Crystal record: Mg2Hg2PbGe3As8 (C2)

This crystal was built from MgHgSn2As4 (I-4) by replacing Sn by Pb, then replacing 75% of the Pb by Ge in an ordered pattern.

How was it computed?
VASP relaxed the cell in r2SCAN, with PBE PAW potentials (Mg, Ge_d, As, Hg, Pb_d), a 500 eV cutoff, Gaussian smearing of 0.02 eV. That geometry also served for the hybrid HSE06 (VASP). A copy was also relaxed with PBEsol (VASP).

Computing times, on virtual CPUs of a shared Intel Xeon server
Method | k-points | One run
r2SCAN (VASP) | 4×4×3 | 3 min on 6 CPUs
PBEsol (VASP) | 4×4×3 | 2.7 min on 4 CPUs
MS2 (VASP) | 4×4×3 | 9.8 min on 1 CPU
r2SCAN0 (VASP) | 2×2×2 | 4.3 min on 16 CPUs
HSE06 (VASP) | 2×2×2 | 3.1 min on 16 CPUs
One run is the wall time to compute the 16-atom cell from scratch, at fixed geometry with those k-points, plus any analysis of its bands, orbitals and charges, which differs between methods.

Spin-orbit coupling is left out of the properties listed below, though the crystal holds Hg and Pb.

Where are the atoms?
The crystal is monoclinic (C2). Its primitive cell in extended XYZ format, in Å:
16
Lattice="-3.0112 3.0128 -5.7582 -3.0112 3.0128 5.7582 6.0249 6.0283 0" pbc="T T T"
Mg -5.986 6.021 -0.005
Mg -0.035 6.032 -0.005
As 1.622 7.606 -1.276
As -1.538 4.659 4.303
As -4.336 4.526 1.41
As 1.525 4.431 1.319
As -1.472 4.381 -1.455
As 1.393 7.462 4.482
As -1.524 1.596 1.319
As -1.685 7.527 1.41
Ge -2.937 3.048 0
Ge 2.938 2.979 0
Ge -3.011 6.026 2.862
Pb 0.002 9.04 -2.872
Hg -3.011 6.026 -2.834
Hg 0.002 9.04 2.856

What does the calculation predict?
Property | r2SCAN | HSE06 | PBEsol
Band gap (eV) | 0.00 | 0.33 | 0.00
Formation energy (eV/atom) | −0.151 | n/a | −0.055
Volume per atom (Å³) | 26.13 | n/a | 25.98

It has no band gap in r2SCAN. GAM in the program VASP disagrees on the volume per atom, giving 28.38 Å³.

What is known of its stability?
At 0 K, the machine-learned potential PET-OMat-S finds no imaginary vibration at the zone centre. Its r2SCAN energy of mixing from MgHgPb2As4 and MgHgGe2As4 in the I-4 structure is +11 meV/atom.